Crystal record: La2YBiSb (Pmc21)

This crystal was modelled from La2YSb2 (P4/mbm) by replacing 50% of the Sb by P in an ordered pattern, then replacing P by Bi.

Structure relaxed by r2SCAN in the program VASP. Also run on that structure: vdW-DF3-opt1 (Quantum ESPRESSO). Relaxed separately: PBEsol (VASP) and the machine-learned potential PET-MAD-S 1.6.

Computing times, on virtual CPUs of a shared Intel Xeon server
Method | k-points | One run
r2SCAN (VASP) | 4×4×8 | not given
PBEsol (VASP) | 4×4×8 | not given
vdW-DF3-opt1 (Quantum ESPRESSO) | 4×4×8 | 10 min on 8 CPUs
PET-MAD-S 1.6 | n/a | under 1 s on 1 CPU
One run is the wall time to compute the 10-atom cell from scratch, at fixed geometry with those k-points, plus any analysis of its bands, orbitals and charges, which differs between methods.

vdW-DF3-opt1 is a nonlocal van der Waals functional of the third generation, whose exchange and kernel were fitted together to molecular dimers. The density of states is a broadened average over interpolated bands, and can be 20% or more from the value at the Fermi level itself.

Orthorhombic, Pmc21 (No. 26), with a = 4.474 Å, b = 8.545 Å, c = 8.542 Å
Y 2b (1/2, 0.746, 0.002)
Bi 2b (1/2, 0.097, 0.154)
Sb 2b (1/2, 0.595, 0.346)
La 2a (0, 0.104, 0.847), 2a (0, 0.407, 0.151)

Formation energy (eV/atom): r2SCAN gives −1.129, PBEsol gives −0.972, PET-MAD-S 1.6 gives −1.126
Volume per atom (Å³): r2SCAN gives 32.65, PBEsol gives 31.09, PET-MAD-S 1.6 gives 32.56
Bulk modulus (GPa): PET-MAD-S 1.6 gives 50
Density of states at E_F (states/eV per atom): r2SCAN gives 1.01, PBEsol gives 1.10, vdW-DF3-opt1 gives 1.14

It has no band gap in r2SCAN, and the states at the Fermi level are mainly La d and Y d. r2SCAN in the program GPAW has no result, as it didn't converge within the allowed steps. PBEsol in the program GPAW has no result, as it didn't converge within the allowed steps.

At 0 K, PET-MAD-S 1.6 finds no imaginary vibration in a supercell of 20 atoms.